Relaxed structures: H2P2ZrO6

Sheets with different numbers of (0001) layers were taken from layered H2P2ZrO6, stacked as in the bulk. Each sheet stands free in vacuum, and its atoms and in-plane lattice relaxed.

A sheet of H2P2ZrO6 (P-3m1), 2 layers, relaxed in PBE+D3(BJ) (GPAW):
22
Lattice="5.4842 0 0 -2.7421 4.7494 0 0 0 24.4254" pbc="T T F"
H 2.742 1.583 6.459
P 2.742 1.583 7.866
O 1.463 0.845 8.307
O 4.021 0.845 8.307
O 2.742 3.06 8.307
Zr 0 0 9.509
O 0 1.691 10.7
O -1.278 3.904 10.7
O 1.278 3.904 10.7
P 0 3.166 11.149
H 2.742 1.583 11.873
H 0 3.166 12.553
P 2.742 1.583 13.276
O 1.464 0.846 13.725
O 4.02 0.846 13.725
O 2.742 3.058 13.725
Zr 0 0 14.917
O 0 1.69 16.119
O -1.279 3.905 16.119
O 1.279 3.905 16.119
P 0 3.166 16.559
H 0 3.166 17.967
